Crystal record: YGa2InN4 (I-4m2)

YGa2InN4 was built from YSc2InN4 (I-4m2; itself made from YSc3N4 by substitution) by replacing Sc by Ga.

The geometry is from PBEsol (our DFT code, 420 eV cutoff) under symmetry constraints. Single-point runs followed with the hybrid HSE03 (our DFT code) and r2SCAN+SOC (our DFT code). Values from the machine-learned potential MACE-MPA-0 follow a separate relaxation.

Computing times, on virtual CPUs of a shared Intel Xeon (Granite Rapids) server
Method | k-points | One run
PBEsol (our DFT code) | 11×11×11 | 2.2 min on 1 CPU
r2SCAN+SOC (our DFT code) | 11×11×11 | 6.1 min on 2 CPUs
HSE03 (our DFT code) | 6×6×6 | 1.7 min on 4 CPUs
MACE-MPA-0 | n/a | under 1 s on 1 CPU
One run is the wall time to compute the 8-atom cell from scratch, at fixed geometry with those k-points, plus any analysis of its bands, orbitals and charges, which differs between methods.

A machine-learned potential finds that this structure, once disturbed, distorts and gains at least 95 meV per atom.

The crystal is tetragonal (I-4m2). Its primitive cell in extended XYZ format, in Å:
8
Lattice="-2.3314 2.3314 4.2862 2.3314 -2.3314 4.2862 2.3314 2.3314 -4.2862" pbc="T T T"
N 2.331 0 0.141
N 0 0 2.323
N 2.331 0 4.146
N 0 0 6.249
Ga 2.331 0 2.143
Ga 0 0 4.286
Y 0 0 0
In 0 2.331 2.143

Y has 6 N at 2.32 to 2.34 Å; In has 6 N at 2.28 to 2.34 Å; Ga has 6 N at 1.96 to 2.34 Å.

Band gap (eV): PBEsol gives 0.28, HSE03 gives 1.12, r2SCAN+SOC gives 0.73
Formation energy (eV/atom): PBEsol gives −0.421, MACE-MPA-0 gives −0.338
Volume per atom (Å³): PBEsol gives 11.65, MACE-MPA-0 gives 12.15
Highest TO phonon at Γ (cm⁻¹): PBEsol gives 642, MACE-MPA-0 gives 584

The PBEsol gap is so narrow that the bands may be crossed or inverted. Local-orbital PBEsol in the program SIESTA disagrees on the formation energy, giving −0.659 eV/atom.

At 0 K, PBEsol finds it unstable, with imaginary vibration at the zone centre (down to 247i cm⁻¹).